Relaxed structures: AuCuSn2

Films of AuCuSn2 with (10-10) faces were cut to different thicknesses. Each has the bulk's composition, and bare surfaces. Indices refer to the conventional cell of the ordered crystal (P-3m1). The in-plane lattice was held at the bulk's, and all atoms relaxed.

The (10-10) surface of AuCuSn2 (P-3m1), 3.7 Å film, relaxed in r2SCAN:
12
Lattice="4.2518 0 0 0 15.9083 0 0 0 15.4422" pbc="T T F"
Sn 0 6.569 6.61
Sn 0 12.13 6.711
Sn 0 1.314 7.035
Cu 2.126 0 7.721
Cu 2.126 2.558 7.727
Au 2.126 5.17 7.734
Au 2.126 7.954 7.721
Au 2.126 10.738 7.709
Cu 2.126 13.35 7.715
Sn 0 14.594 8.407
Sn 0 3.778 8.731
Sn 0 9.339 8.832

The (10-10) surface of AuCuSn2 (P-3m1), 3.7 Å film, relaxed in PBEsol:
12
Lattice="4.2301 0 0 0 15.7834 0 0 0 15.4422" pbc="T T F"
Sn 0 6.51 6.632
Sn 0 12.06 6.744
Sn 0 1.282 6.97
Cu 2.115 0 7.721
Cu 2.115 2.523 7.695
Au 2.115 5.125 7.738
Au 2.115 7.892 7.721
Au 2.115 10.658 7.704
Cu 2.115 13.26 7.747
Sn 0 14.501 8.473
Sn 0 3.723 8.698
Sn 0 9.274 8.81

The (10-10) surface of AuCuSn2 (P-3m1), 7.3 Å film, relaxed in r2SCAN:
24
Lattice="4.2518 0 0 0 15.9083 0 0 0 19.1056" pbc="T T F"
Sn 0 6.557 6.475
Sn 0 12.21 6.727
Sn 0 1.245 7.005
Au 2.126 5.138 7.674
Au 2.126 7.935 7.698
Au 2.126 10.779 7.785
Cu 2.126 0.018 7.939
Cu 2.126 2.489 7.879
Cu 2.126 13.378 7.86
Sn 0 14.592 8.735
Sn 0 3.836 8.757
Sn 0 9.3 8.804
Sn 2.126 6.609 10.301
Sn 2.126 12.073 10.348
Sn 2.126 1.316 10.37
Cu 0 2.53 11.246
Cu 0 13.419 11.227
Cu 0 15.891 11.167
Au 0 5.129 11.321
Au 0 7.973 11.407
Au 0 10.77 11.432
Sn 2.126 14.664 12.1
Sn 2.126 3.698 12.378
Sn 2.126 9.351 12.631

The (10-10) surface of AuCuSn2 (P-3m1), 7.3 Å film, relaxed in PBEsol:
24
Lattice="4.2301 0 0 0 15.7834 0 0 0 19.1056" pbc="T T F"
Sn 0 6.5 6.503
Sn 0 12.139 6.738
Sn 0 1.227 6.998
Au 2.115 5.097 7.688
Au 2.115 7.887 7.693
Cu 2.115 2.483 7.837
Au 2.115 10.685 7.753
Cu 2.115 13.283 7.847
Cu 2.115 0.004 7.905
Sn 0 3.795 8.814
Sn 0 14.481 8.806
Sn 0 9.237 8.85
Sn 2.115 1.302 10.3
Sn 2.115 6.546 10.255
Sn 2.115 11.989 10.291
Cu 0 15.779 11.2
Cu 0 2.5 11.259
Cu 0 13.301 11.268
Au 0 5.099 11.352
Au 0 7.896 11.412
Au 0 10.686 11.417
Sn 2.115 14.556 12.107
Sn 2.115 3.645 12.367
Sn 2.115 9.283 12.602

The (10-10) surface of AuCuSn2 (P-3m1), 11.0 Å film, relaxed in r2SCAN:
36
Lattice="4.2518 0 0 0 15.9083 0 0 0 22.7689" pbc="T T F"
Sn 0 6.436 6.554
Sn 0 12.218 6.638
Sn 0 1.112 6.834
Au 2.126 7.889 7.696
Cu 2.126 2.399 7.828
Au 2.126 5.036 7.788
Au 2.126 10.752 7.771
Cu 2.126 13.359 7.812
Cu 2.126 15.854 7.936
Sn 0 9.28 8.806
Sn 0 14.553 8.841
Sn 0 3.609 8.859
Sn 2.126 6.533 10.21
Sn 2.126 12.197 10.227
Sn 2.126 1.233 10.277
Cu 0 0 11.384
Cu 0 2.457 11.395
Au 0 5.084 11.37
Au 0 7.954 11.384
Au 0 10.824 11.399
Cu 0 13.451 11.374
Sn 2.126 3.711 12.542
Sn 2.126 14.675 12.492
Sn 2.126 9.375 12.559
Sn 0 1.355 13.927
Sn 0 12.299 13.91
Sn 0 6.628 13.962
Cu 2.126 0.055 14.833
Cu 2.126 13.509 14.941
Cu 2.126 2.549 14.957
Au 2.126 5.156 14.997
Au 2.126 10.873 14.981
Au 2.126 8.019 15.073
Sn 0 14.796 15.935
Sn 0 3.69 16.131
Sn 0 9.473 16.214

The (10-10) surface of AuCuSn2 (P-3m1), 11.0 Å film, relaxed in PBEsol:
36
Lattice="4.2301 0 0 0 15.7834 0 0 0 22.7689" pbc="T T F"
Sn 0 6.471 6.57
Sn 0 12.222 6.693
Sn 0 1.181 6.862
Au 2.115 5.059 7.741
Au 2.115 7.9 7.721
Au 2.115 10.717 7.741
Cu 2.115 2.452 7.846
Cu 2.115 13.321 7.859
Cu 2.115 15.778 7.897
Sn 0 9.293 8.85
Sn 0 3.68 8.879
Sn 0 14.531 8.913
Sn 2.115 6.499 10.184
Sn 2.115 12.109 10.225
Sn 2.115 1.235 10.255
Cu 0 0 11.384
Cu 0 2.452 11.377
Au 0 5.062 11.38
Au 0 7.892 11.384
Au 0 10.722 11.389
Cu 0 13.331 11.391
Sn 2.115 3.674 12.544
Sn 2.115 14.548 12.514
Sn 2.115 9.284 12.585
Sn 0 1.252 13.856
Sn 0 6.491 13.919
Sn 0 12.103 13.89
Cu 2.115 0.006 14.872
Cu 2.115 2.462 14.91
Cu 2.115 13.331 14.923
Au 2.115 5.066 15.028
Au 2.115 7.883 15.048
Au 2.115 10.724 15.028
Sn 0 14.603 15.907
Sn 0 3.562 16.076
Sn 0 9.312 16.199
